Computed properties of HfPb4Ge5 (I-4)

This crystal was built from SnSi4Ge5 (I-4; itself made from SiGe by substitution) by replacing Si by Pb, then replacing Sn by Hf.

How was it computed?
We optimised the atoms and lattice with plane-wave r2SCAN in VASP, keeping the symmetry. For comparison we relaxed it with PBEsol (VASP), the machine-learned potential PET-OMat-S and LAK (VASP).

Computing times, on virtual CPUs of a shared Intel Xeon server
Method | k-points | One run
r2SCAN (VASP) | 5×5×5 | not given
r2SCAN (GPAW) | 5×5×5 | 4.6 min on 8 CPUs
PBEsol (VASP) | 5×5×5 | not given
LAK (VASP) | 5×5×5 | not given
PET-OMat-S | n/a | under 1 s on 1 CPU
One run is the wall time to compute the 10-atom cell from scratch, at fixed geometry with those k-points, plus any analysis of its bands, orbitals and charges, which differs between methods.

Spin-orbit coupling is left out of the properties listed below, though the crystal holds Pb. The density of states is a broadened average over interpolated bands, and can be 20% or more from the value at the Fermi level itself.

What does the calculation predict?
Band gap (eV): r2SCAN gives 0.22, PBEsol gives 0.03, LAK gives 0.00
Formation energy (eV/atom): r2SCAN gives 0.278, PBEsol gives 0.359, PET-OMat-S gives 0.320, LAK gives 0.269
Volume per atom (Å³): r2SCAN gives 31.18, PBEsol gives 30.85, PET-OMat-S gives 32.60, LAK gives 33.66
Bulk modulus (GPa): PET-OMat-S gives 40
Density of states at E_F (states/eV per atom): LAK gives 0.14

What is known of its stability?
At 0 K, PET-OMat-S finds no imaginary vibration in a supercell of 80 atoms. In r2SCAN it is unstable against its elements.

Where are the atoms?
The crystal is tetragonal, I-4 (No. 82), with a = 9.955 Å, c = 6.293 Å. Its sites are Pb 8g (0.400, 0.201, 0.004); Ge 8g (0.193, 0.098, 0.242), 2c (0, 1/2, 1/4); Hf 2a (0, 0, 0).